Crystal record: Pt3AuAg4 (C222)

Pt3AuAg4 was modelled from PdAg (I41/amd) by replacing 75% of the Pd by Pt in an ordered pattern, then replacing Pd by Au.

How was it computed?
PBEsol: plane-wave DFT (our DFT code), gave the structure
HSE06: hybrid DFT (our DFT code), relaxed for itself
HSEsol+SOC: hybrid DFT (our DFT code), relaxed for itself
PET-OMat-S: machine-learned potential, relaxed for itself

Computing times, on virtual CPUs of a shared AMD EPYC server
Method | k-points | One run
PBEsol (our DFT code) | 8×8×7 | 1.8 min on 1 CPU
r2SCAN (our DFT code) | 8×8×7 | 70 s on 1 CPU
OFR2 (VASP) | 8×8×7 | not given
HSE06 (our DFT code) | 7×7×6 | 2.7 min on 8 CPUs
HSEsol+SOC (our DFT code) | 7×7×6 | 5.1 min on 16 CPUs
PET-OMat-S | n/a | under 1 s on 1 CPU
One run is the wall time to compute the 8-atom cell from scratch, at fixed geometry with those k-points, plus any analysis of its bands, orbitals and charges, which differs between methods.

HSE06 tends to make a metal's bands too wide and its moments too large, so a GGA is often nearer to measurement. HSEsol+SOC tends to make a metal's bands too wide and its moments too large, so a GGA is often nearer to measurement. HSEsol is HSE06's screened hybrid on PBEsol in place of PBE. The density of states is a broadened average over interpolated bands, and can be 20% or more from the value at the Fermi level itself.

Where are the atoms?
The crystal is orthorhombic (C222). Its primitive cell in POSCAR format:
Pt3AuAg4
1.0
2.0244 2.0244 -3.8911
2.0244 2.0244 3.8911
4.053 -4.053 0
Pt Au Ag
3 1 4
Direct
0 0.5 0.2415
0.5 0 0.7585
0.5 0.5 0
0 0 0.5
0 0 0
0.5 0.5 0.5
0 0.5 0.7478
0.5 0 0.2522

What does the calculation predict?
Property | PBEsol | HSE06 | HSEsol+SOC | PET-OMat-S
Formation energy (eV/atom) | 0.034 | 0.001 | n/a | 0.015
Volume per atom (Å³) | 15.96 | 16.52 | 15.90 | 16.82
Bulk modulus (GPa) | 180 | 150 | n/a | 143
Density of states at E_F (states/eV per atom) | 0.49 | 0.29 | 0.32 | n/a
Shear modulus (GPa) | 48 | 41 | n/a | 39
Debye temperature from elasticity (K) | 232 | 216 | n/a | 212
Highest phonon at Γ (cm⁻¹) | 196 | 184 | n/a | 179

It has no band gap in PBEsol, and the states at the Fermi level are mainly Pt d. It has none in HSE06 or HSEsol+SOC either.

What is known of its stability?
At 0 K, PBEsol finds no imaginary vibration at the zone centre. In PBEsol it is unstable against its elements.